Crystal record: TiTaMo3 (Fmm2)

The starting structure is that of Mo (Im-3m), with 1/5 of the Mo replaced by Ta and 1/5 of the Mo replaced by Ti in one ordered arrangement.

We optimised the atoms and lattice with plane-wave r2SCAN in our DFT code, keeping the symmetry. We then ran the hybrid HSE06 (our DFT code) on the result. For comparison we relaxed it with PBEsol (our DFT code) and the machine-learned potential PET-MAD-S 1.6.

Computing times, on virtual CPUs of a shared AMD EPYC server
Method | k-points | One run
r2SCAN (our DFT code) | 13×13×13 | 2.8 min on 1 CPU
r2SCAN (VASP) | 13×13×13 | not given
PBEsol (our DFT code) | 13×13×13 | 1.7 min on 1 CPU
r2SCAN+SOC (our DFT code) | 13×13×13 | 3.2 min on 2 CPUs
HSE06 (our DFT code) | 12×12×12 | 83 s on 16 CPUs
PET-MAD-S 1.6 | n/a | under 1 s on 1 CPU
One run is the wall time to compute the 5-atom cell from scratch, at fixed geometry with those k-points, plus any analysis of its bands, orbitals and charges, which differs between methods.

HSE06 tends to make a metal's bands too wide and its moments too large, so a GGA is often nearer to measurement. The density of states is a broadened average over interpolated bands, and can be 20% or more from the value at the Fermi level itself.

The crystal is orthorhombic, Fmm2 (No. 42), with a = 3.184 Å, b = 4.579 Å, c = 22.148 Å. Its sites are Ti 4a (0, 0, 0.4004); Mo 4a (0, 0, 0.0004), 4a (0, 0, 0.8019), 4a (0, 0, 0.5972); Ta 4a (0, 0, 0.2002).

Property | r2SCAN | HSE06 | PBEsol | PET-MAD-S 1.6
Formation energy (eV/atom) | −0.073 | n/a | −0.081 | −0.090
Volume per atom (Å³) | 16.14 | n/a | 15.79 | 16.22
Bulk modulus (GPa) | n/a | n/a | 224 | 165
Density of states at E_F (states/eV per atom) | 0.88 | 0.73 | 0.90 | n/a
Shear modulus (GPa) | n/a | n/a | 81 | 64
Debye temperature from elasticity (K) | n/a | n/a | 365 | 325
Highest phonon at Γ (cm⁻¹) | n/a | n/a | 248 | 225

It has no band gap in r2SCAN, and the states at the Fermi level are mainly Mo d and Ti d. It has none in HSE06 either.

At 0 K, PBEsol finds no imaginary vibration at the zone centre.